Triclinic Sn3Sb6Te7Se5 from first principles

Sn3Sb6Te7Se5 was modelled from SnSb2Te4 (R-3m) by replacing 41.7% of the Te by Se in an ordered pattern.

How was it computed?
VASP relaxed the cell in r2SCAN+rVV10, with PBE PAW potentials (Se, Sn_d, Sb, Te), a 450 eV cutoff, Gaussian smearing of 0.02 eV. That geometry also served for the hybrid HSE06 (VASP).

Computing times, on virtual CPUs of a shared Intel Xeon server
Method | k-points | One run
r2SCAN+rVV10 (VASP) | 3×3×2 | not given
GLLB-SC (GPAW) | 3×3×2 | 3.9 min on 6 CPUs
r2SCAN+rVV10 (VASP, second run) | 3×3×2 | not given
TASK (GPAW) | 3×3×2 | 45 min on 8 CPUs
r2SCAN0 (VASP) | 2×2×1 | not given
HSE06 (VASP) | 2×2×1 | not given
One run is the wall time to compute the 21-atom cell from scratch, at fixed geometry with those k-points, plus any analysis of its bands, orbitals and charges, which differs between methods.

Spin-orbit coupling is left out of the properties listed below, though the crystal holds Sb and Te.

Where are the atoms?
The crystal is triclinic (P1). Its primitive cell in extended XYZ format, in Å:
21
Lattice="-0.0104 7.3444 0.0084 6.3539 3.6632 0.008 -2.1257 -1.2362 -13.695" pbc="T T T"
Sn -0.01 7.147 -0.019
Sn 2.088 3.786 0.002
Sn 4.21 7.436 -0.06
Sb 4.255 4.892 -9.897
Sb -0.088 4.853 -9.92
Sb 2.118 1.265 -9.858
Sb 4.2 4.851 -3.685
Sb -0.024 4.912 -3.73
Sb 2.137 8.55 -3.688
Se 4.215 2.495 -8.446
Se 0.09 2.398 -8.45
Se 4.203 2.463 -1.839
Se 2.156 6.14 -1.745
Se 4.255 7.265 -11.857
Te 2.039 6.087 -8.203
Te 4.299 7.321 -5.417
Te -0.029 0.036 -5.409
Te 2.072 3.619 -5.408
Te 0.01 2.388 -1.8
Te -0.028 -0.02 -11.842
Te 2.148 3.723 -11.83

What does the calculation predict?
Method | Band gap (eV) | Formation energy (eV/atom) | Volume per atom (Å³) | Harmonic-mean electron mass (m_e)
r2SCAN+rVV10 | 0.35 | −0.225 | 30.45 | 0.176
HSE06 | 0.48 | n/a | n/a | n/a

In r2SCAN+rVV10 the gap is direct in this ordered cell. r2SCAN0 typically makes a semiconductor's gap 0.7 eV too wide. The hybrid r2SCAN0 in the program VASP disagrees on the band gap, giving 1.22 eV.

What is known of its stability?
Its r2SCAN+rVV10 energy of mixing from SnSb2Te4 and SnSb2Se4 in the R-3m structure is +9 meV/atom.